Relaxed structures: Mg4La2NiAu

One point defect at a time was put into Mg4La2NiAu: Mg vacancy (next to 1 Au, 5 La, 4 Mg and 2 Ni); La interstitial. The perfect cell has 32 atoms. Its lattice was held, and the atoms relaxed.

Mg4La2NiAu (Amm2), relaxed in PBEsol:
{"group": "Amm2", "cell": {"a": 8.154, "b": 4.391, "c": 10.224}, "sites": [["Au", "2b", 0.5, 0, 0.1726], ["La", "2a", 0, 0, 0.9956], ["La", "2b", 0.5, 0, 0.8834], ["Mg", "4c", 0.1872, 0, 0.2888], ["Mg", "4c", 0.2952, 0, 0.5961], ["Ni", "2a", 0, 0, 0.7232]]}

Mg4La2NiAu (Amm2), relaxed in r2SCAN+SOC:
{"group": "Amm2", "cell": {"a": 8.155, "b": 4.477, "c": 10.318}, "sites": [["Au", "2b", 0.5, 0, 0.1722], ["La", "2a", 0, 0, 0.9915], ["La", "2b", 0.5, 0, 0.884], ["Mg", "4c", 0.1878, 0, 0.2857], ["Mg", "4c", 0.2966, 0, 0.5988], ["Ni", "2a", 0, 0, 0.7279]]}

A neutral Mg vacancy (next to 1 Au, 5 La, 4 Mg and 2 Ni) in Mg4La2NiAu (Amm2), 32-atom cell, relaxed in r2SCAN:
31
Lattice="0 -8.9615 0 8.1769 -4.4807 0 0 0 10.3131" pbc="T T T"
La 0.022 -8.962 0.027
La 0.024 -4.481 0.034
La 4.124 -8.961 1.168
La 4.067 -4.481 1.194
Mg 6.677 -11.211 2.228
Mg 1.535 -6.725 2.205
Mg 6.677 -6.712 2.228
Mg 1.535 -2.237 2.205
Ni 0.033 -4.481 2.805
Ni 0.039 -8.961 2.895
Au 4.106 -11.202 3.369
Au 4.106 -6.721 3.369
Mg 2.481 -8.961 4.06
Mg 5.833 -8.961 4.143
Mg 2.415 -4.481 4.165
Mg 5.775 -4.481 4.164
La 0.06 -6.796 5.319
La 0.06 -2.165 5.319
La 4.115 -11.189 6.35
La 4.115 -6.734 6.35
Mg 6.608 -8.962 7.335
Mg 1.53 -4.481 7.351
Mg 6.631 -4.481 7.403
Ni 8.061 -11.087 8.019
Ni 8.061 -6.836 8.019
Au 4.052 -8.961 8.529
Au 4.045 -4.481 8.538
Mg 2.36 -6.79 9.208
Mg 2.36 -2.172 9.208
Mg 5.72 -11.216 9.315
Mg 5.72 -6.707 9.315

A neutral Mg vacancy (next to 1 Au, 5 La, 4 Mg and 2 Ni) in Mg4La2NiAu (Amm2), 32-atom cell, relaxed in PBEsol:
31
Lattice="0 -8.7813 0 8.1543 -4.3906 0 0 0 10.224" pbc="T T T"
La 4.097 -8.781 1.174
La 4.052 -4.391 1.189
Mg 6.652 -10.986 2.174
Mg 1.529 -6.59 2.152
Mg 6.652 -6.577 2.174
Mg 1.529 -2.191 2.152
Ni 0.031 -4.391 2.842
Ni 0.035 -8.781 2.906
Au 4.092 -10.977 3.345
Au 4.092 -6.586 3.345
Mg 2.462 -8.781 4.072
Mg 5.806 -8.781 4.13
Mg 2.412 -4.391 4.148
Mg 5.759 -4.391 4.151
La 0.055 -6.644 5.213
La 0.055 -2.137 5.213
La 4.1 -10.967 6.309
La 4.1 -6.595 6.309
Mg 6.598 -8.781 7.246
Mg 1.525 -4.391 7.262
Mg 6.63 -4.391 7.299
Ni 8.054 -10.876 7.993
Ni 8.054 -6.687 7.993
Au 4.058 -8.781 8.457
Au 4.039 -4.391 8.462
Mg 2.352 -6.661 9.144
Mg 2.352 -2.121 9.144
Mg 5.712 -10.988 9.259
Mg 5.712 -6.575 9.259
La 0.017 -8.781 10.204
La 0.02 -4.391 10.216

A neutral Mg vacancy (next to 1 Au, 5 La, 4 Mg and 2 Ni) in Mg4La2NiAu (Amm2), 32-atom cell, relaxed in r2SCAN+SOC:
31
Lattice="0 -8.9541 0 8.1553 -4.4771 0 0 0 10.3181" pbc="T T T"
La 0.025 -8.954 0.017
La 0.025 -4.477 0.029
La 4.115 -8.954 1.175
La 4.057 -4.477 1.199
Mg 6.654 -11.203 2.227
Mg 1.537 -6.719 2.207
Mg 6.654 -6.705 2.227
Mg 1.537 -2.235 2.207
Ni 0.032 -4.477 2.807
Ni 0.037 -8.954 2.895
Au 4.095 -11.194 3.379
Au 4.095 -6.715 3.379
Mg 2.48 -8.954 4.059
Mg 5.806 -8.954 4.142
Mg 2.417 -4.477 4.163
Mg 5.749 -4.477 4.164
La 0.057 -6.788 5.312
La 0.057 -2.166 5.312
La 4.099 -11.176 6.359
La 4.099 -6.733 6.359
Mg 6.587 -8.954 7.341
Mg 1.53 -4.477 7.355
Mg 6.61 -4.477 7.404
Ni 8.043 -11.081 8.023
Ni 8.043 -6.827 8.023
Au 4.046 -8.954 8.544
Au 4.037 -4.477 8.546
Mg 2.364 -6.783 9.212
Mg 2.364 -2.171 9.212
Mg 5.699 -11.207 9.317
Mg 5.699 -6.701 9.317

A neutral La interstitial in Mg4La2NiAu (Amm2), 32-atom cell, relaxed in r2SCAN:
33
Lattice="0 -8.9615 0 8.1769 -4.4807 0 0 0 10.3131" pbc="T T T"
La 0.055 -8.961 0.075
La 0.055 -4.481 0.075
La 4.143 -8.906 1.134
La 4.143 -4.536 1.134
Mg 6.662 -11.202 2.064
Mg 1.623 -2.24 2.066
Mg 1.589 -6.721 2.193
Mg 6.696 -6.721 2.193
Ni 0.054 -8.961 2.687
Ni 0.054 -4.481 2.687
Au 4.143 -11.202 3.26
Au 4.142 -6.721 3.483
Mg 2.472 -8.996 4.023
Mg 5.813 -8.995 4.023
Mg 2.472 -4.447 4.023
Mg 5.813 -4.447 4.023
La 8.034 -11.202 5.019
La 0.248 -2.24 5.021
La 4.143 -11.202 6.227
La 2.702 -6.721 6.346
La 5.576 -6.721 6.346
Mg 1.483 -9.283 7.42
Mg 6.804 -9.281 7.419
Mg 1.483 -4.16 7.42
Mg 6.804 -4.162 7.419
Ni 0.294 -6.721 7.984
Ni 7.991 -6.721 7.982
Au 4.143 -8.905 8.368
Au 4.143 -4.537 8.368
Mg 5.698 -11.202 9.357
Mg 2.503 -6.721 9.426
Mg 5.783 -6.721 9.426
Mg 2.589 -2.24 9.359

A neutral La interstitial in Mg4La2NiAu (Amm2), 32-atom cell, relaxed in PBEsol:
33
Lattice="0 -8.7813 0 8.1543 -4.3906 0 0 0 10.224" pbc="T T T"
La 0.054 -8.781 0.027
La 0.054 -4.39 0.027
La 4.13 -8.719 1.139
La 4.13 -4.453 1.139
Mg 6.652 -10.977 2.024
Mg 1.611 -2.195 2.023
Mg 1.591 -6.586 2.141
Mg 6.67 -6.586 2.14
Ni 0.054 -8.782 2.697
Ni 0.054 -4.39 2.697
Au 4.131 -10.977 3.223
Au 4.131 -6.586 3.472
Mg 2.458 -8.826 4.017
Mg 5.804 -8.827 4.017
Mg 2.458 -4.345 4.017
Mg 5.804 -4.345 4.017
La 8.06 -10.977 4.943
La 0.203 -2.195 4.939
La 4.131 -10.977 6.175
La 2.719 -6.586 6.312
La 5.548 -6.586 6.311
Mg 1.474 -9.126 7.315
Mg 6.787 -9.127 7.317
Mg 1.474 -4.045 7.315
Mg 6.787 -4.045 7.317
Ni 0.314 -6.586 7.947
Ni 7.948 -6.586 7.95
Au 4.13 -8.728 8.298
Au 4.13 -4.444 8.298
Mg 5.68 -10.977 9.302
Mg 2.581 -2.195 9.3
Mg 2.497 -6.586 9.37
Mg 5.763 -6.586 9.37

A neutral La interstitial in Mg4La2NiAu (Amm2), 32-atom cell, relaxed in r2SCAN+SOC:
33
Lattice="0 -8.9541 0 8.1553 -4.4771 0 0 0 10.3181" pbc="T T T"
La 0.054 -8.954 0.072
La 0.054 -4.477 0.072
La 4.131 -8.9 1.136
La 4.131 -4.531 1.136
Mg 6.638 -11.193 2.065
Mg 1.625 -2.239 2.064
Mg 1.593 -6.716 2.194
Mg 6.67 -6.716 2.195
Ni 0.054 -8.954 2.69
Ni 0.054 -4.477 2.69
Au 4.131 -11.193 3.271
Au 4.132 -6.716 3.493
Mg 2.478 -8.985 4.023
Mg 5.786 -8.986 4.023
Mg 2.478 -4.446 4.023
Mg 5.786 -4.445 4.023
La 8.008 -11.193 5.019
La 0.256 -2.239 5.017
La 4.132 -11.193 6.237
La 2.699 -6.716 6.35
La 5.568 -6.716 6.349
Mg 1.482 -9.273 7.424
Mg 6.78 -9.273 7.425
Mg 1.482 -4.158 7.424
Mg 6.78 -4.158 7.425
Ni 0.285 -6.716 7.989
Ni 7.978 -6.716 7.989
Au 4.131 -8.895 8.376
Au 4.131 -4.536 8.376
Mg 5.679 -11.193 9.358
Mg 2.502 -6.716 9.424
Mg 5.76 -6.716 9.424
Mg 2.584 -2.239 9.357
